CuIn4 (Pm-3m)

This crystal was built from CoIn4 (Pm-3m) by replacing Co by Cu.

The geometry is from r2SCAN (our DFT code, 500 eV cutoff) under symmetry constraints. Values from PBEsol (our DFT code) follow a separate relaxation.

Computing times, on virtual CPUs of a shared AMD EPYC server
Method | k-points | One run
r2SCAN (our DFT code) | 8×8×8 | 23 s on 1 CPU
PBEsol (our DFT code) | 8×8×8 | 22 s on 1 CPU
SCAN (VASP) | 8×8×8 | not given
r2SCAN-L (VASP) | 8×8×8 | not given
HSE06 (our DFT code) | 7×7×7 | 24 s on 6 CPUs
HISS+SOC (our DFT code) | 7×7×7 | 1.8 min on 16 CPUs
One run is the wall time to compute the 5-atom cell from scratch, at fixed geometry with those k-points, plus any analysis of its bands, orbitals and charges, which differs between methods.

A machine-learned potential finds that this structure, once disturbed, distorts and gains at least 77 meV per atom. The plasma energy is the unscreened one, from the bands' slopes on the Fermi surface, which was sampled on a fine grid of its own, and not on the k-mesh. It is not the plasmon's energy, which is shifted by transitions between bands. Among metals that have been measured, Drude fits to optical data mostly come within 10% of such values for simple and noble metals. They are up to about 40% lower for transition metals and their compounds, and lower still for strongly correlated ones. The product ρλ of resistivity and mean free path follows from the Fermi surface alone, which was sampled on a fine grid of its own, and not on the k-mesh. It assumes one mean free path λ for all electrons, and gives neither ρ nor λ by itself. The smaller it is, the less resistivity a thin film's or wire's surfaces add. As a guide to real films it is rough: among metals that have been measured, fits to resistivity against thickness match it for some, and are larger for most, at times tenfold.

The crystal is cubic, Pm-3m (No. 221), with a = 5.070 Å. Its sites are Cu 1a (0, 0, 0); In 1b (1/2, 1/2, 1/2), 3d (0, 0, 1/2).

At 0 K, the machine-learned potential PET-OMat-S finds it unstable, with imaginary vibration in a supercell of 40 atoms (down to 38i cm⁻¹). In r2SCAN it is unstable against its elements.

Formation energy (eV/atom): r2SCAN gives 0.132, PBEsol gives 0.153
Volume per atom (Å³): r2SCAN gives 26.06, PBEsol gives 25.37
Drude plasma energy (mean over directions), in eV: r2SCAN gives 7.23, PBEsol gives 7.17
Resistivity times mean free path, ρλ (mean over directions), in 10⁻¹⁶ Ω m²: r2SCAN gives 10.9, PBEsol gives 10.8

It has no band gap in r2SCAN, and the states at the Fermi level are mainly In p and In s. It has none in HSE06 or HISS+SOC either.